Relaxed structures: MgFeF4

A uniaxial stress strained MgFeF4 along [001]. Positive strain is tensile. Indices refer to the conventional cell of the ordered crystal (Cmmm). On the tetragonal axes of the simpler crystal in which Mg and Fe aren't told apart, [001] is of the type <001>. The atoms and the rest of the lattice relaxed, so that the only stress is the imposed one.

MgFeF4 (Cmmm), spin-polarized, relaxed in PBEsol (GPAW):
{"group": "Cmmm", "cell": {"a": 6.693, "b": 6.841, "c": 3.026}, "sites": [["F", "4g", 0.1946, 0.5, 0], ["F", "4j", 0, 0.21, 0.5], ["Fe", "2a", 0, 0, 0], ["Mg", "2c", 0, 0.5, 0.5]]}

MgFeF4 (Cmmm), -0.75% uniaxial strain along [001], spin-polarized, relaxed in PBEsol (GPAW):
{"group": "Cmmm", "cell": {"a": 6.706, "b": 6.862, "c": 3.003}, "sites": [["F", "4g", 0.195, 0.5, 0], ["F", "4j", 0, 0.2107, 0.5], ["Fe", "2a", 0, 0, 0], ["Mg", "2c", 0, 0.5, 0.5]]}

MgFeF4 (Cmmm), -1.5% uniaxial strain along [001], spin-polarized, relaxed in PBEsol (GPAW):
{"group": "Cmmm", "cell": {"a": 6.718, "b": 6.884, "c": 2.98}, "sites": [["F", "4g", 0.1955, 0.5, 0], ["F", "4j", 0, 0.2114, 0.5], ["Fe", "2a", 0, 0, 0], ["Mg", "2c", 0, 0.5, 0.5]]}

MgFeF4 (Cmmm), -2.25% uniaxial strain along [001], spin-polarized, relaxed in PBEsol (GPAW):
{"group": "Cmmm", "cell": {"a": 6.731, "b": 6.905, "c": 2.958}, "sites": [["F", "4g", 0.196, 0.5, 0], ["F", "4j", 0, 0.2121, 0.5], ["Fe", "2a", 0, 0, 0], ["Mg", "2c", 0, 0.5, 0.5]]}

MgFeF4 (Cmmm), -2.25% uniaxial strain along [001], other dimensions held, spin-polarized, relaxed in PBEsol (GPAW):
{"group": "Cmmm", "cell": {"a": 6.693, "b": 6.841, "c": 2.958}, "sites": [["F", "4g", 0.196, 0.5, 0], ["F", "4j", 0, 0.2123, 0.5], ["Fe", "2a", 0, 0, 0], ["Mg", "2c", 0, 0.5, 0.5]]}
